Computed properties of MoPtB2 (Pnma)

This crystal was derived from MoNiB2 (Pnma) by replacing Ni by Pt.

Method
r2SCAN: meta-GGA DFT (VASP), gave the structure
PBEsol: plane-wave DFT (VASP), relaxed for itself
SevenNet-l3i5: machine-learned potential, relaxed for itself

Computing times, on virtual CPUs of a shared Intel Xeon server
Method | k-points | One run
r2SCAN (VASP) | 6×11×4 | not given
r2SCAN (GPAW) | 6×11×4 | 7 min on 8 CPUs
PBEsol (VASP) | 6×11×4 | not given
SevenNet-l3i5 | n/a | 1.5 s on 1 CPU
One run is the wall time to compute the 16-atom cell from scratch, at fixed geometry with those k-points, plus any analysis of its bands, orbitals and charges, which differs between methods.

The density of states is a broadened average over interpolated bands, and can be 20% or more from the value at the Fermi level itself.

Properties
Property | r2SCAN | PBEsol | SevenNet-l3i5
Formation energy (eV/atom) | −0.266 | −0.308 | −0.241
Volume per atom (Å³) | 10.83 | 10.65 | 11.03
Bulk modulus (GPa) | n/a | n/a | 217
Density of states within 0.4 eV of E_F (states/eV per atom) | 0.26 | 0.27 | n/a

It has no band gap in r2SCAN, and the states at the Fermi level are mainly Mo d and Pt d.

Stability
At 0 K, SevenNet-l3i5 finds no imaginary vibration in a supercell of 64 atoms.

Structure
data_MoPtB2
_symmetry_space_group_name_H-M 'Pnma'
_symmetry_Int_Tables_number 62
_cell_length_a 5.454
_cell_length_b 3.198
_cell_length_c 9.937
_cell_angle_alpha 90
_cell_angle_beta 90
_cell_angle_gamma 90
loop_
_atom_site_label
_atom_site_fract_x
_atom_site_fract_y
_atom_site_fract_z
B1 0.0484 0.25 0.3314
B2 0.1976 0.25 0.1697
Pt1 0.1992 0.25 0.534
Mo1 0.1259 0.25 0.8103